Trigonal TaTi3Bi2P2 from first principles

This crystal was built from HfTi3Bi2P2 (P3m1) by replacing Hf by Ta.

We optimised the atoms and lattice with plane-wave r2SCAN in VASP, keeping the symmetry. We then ran the hybrid HSE06 (our DFT code) and RPA@r2SCAN (VASP) on the result. For comparison we relaxed it with PBEsol (VASP).

Computing times, on virtual CPUs of a shared AMD EPYC server
Method | k-points | One run
r2SCAN (VASP) | 12×12×3 | not given
PBEsol (VASP) | 12×12×3 | not given
r2SCAN+rVV10 (VASP) | 12×12×3 | not given
SCAN+rVV10 (VASP) | 12×12×3 | not given
HSE06 (our DFT code) | 10×10×3 | 48 s on 6 CPUs
HSE12s (our DFT code) | 10×10×3 | 69 s on 6 CPUs
RPA@r2SCAN (VASP) | n/a | not given
One run is the wall time to compute the 8-atom cell from scratch, at fixed geometry with those k-points, plus any analysis of its bands, orbitals and charges, which differs between methods. The RPA's time for a cell covers about twenty starts of its program, on the primitive cell and several k-meshes, which count as one run.

The formation energy's elemental references include orthorhombic P. The RPA's numerical error is about 5 meV per atom in a crystal with a clear gap and 15 in one without, or at times three times that, so it doesn't resolve smaller differences. Optical values are for the mean permittivity over polarisations, from direct transitions, broadened by 0.1 eV or more, and lack excitons, local fields and phonons. They have a k-mesh of their own (18×18×4), which can leave them a few per cent off. Free electrons have Gaussian fillings of 0.2 eV here, and an assumed damping of 0.1 eV. In tests on known metals, the reflectance of orange or red light was typically 5 points off, but up to 30 in coloured ones such as copper and gold. In tests on known crystals, the index and extinction at 193 nm were typically 0.1 off, and at times 0.6. HSE06 tends to make a metal's bands too wide and its moments too large, so a GGA is often nearer to measurement. The density of states is a broadened average over interpolated bands, and can be 20% or more from the value at the Fermi level itself.

Trigonal, P3m1 (No. 156), with a = 3.691 Å, c = 12.844 Å
P 1c (2/3, 1/3, 0.4050), 1c (2/3, 1/3, 0.9004)
Ti 1a (0, 0, 0.3114), 1b (1/3, 2/3, 0.4994), 1b (1/3, 2/3, 0.8086)
Ta 1a (0, 0, 0.9970)
Bi 1a (0, 0, 0.6538), 1b (1/3, 2/3, 0.1557)

Formation energy (eV/atom): r2SCAN gives −0.702, PBEsol gives −0.698, RPA@r2SCAN gives −0.681
Volume per atom (Å³): r2SCAN gives 18.94, PBEsol gives 18.43
Reflectance at 589 nm (%): r2SCAN gives 48.0, PBEsol gives 47.7
Refractive index at 589 nm: r2SCAN gives 3.15, PBEsol gives 3.14
Extinction coefficient at 193 nm: r2SCAN gives 2.38, PBEsol gives 2.61
Density of states at E_F (states/eV per atom): r2SCAN gives 0.42, HSE06 gives 0.33, PBEsol gives 0.43

It has no band gap in r2SCAN, and the states at the Fermi level are mainly Ti d. It has none in HSE06 or HSE12s either.

At 0 K, PBEsol in our DFT code finds no imaginary vibration at the zone centre.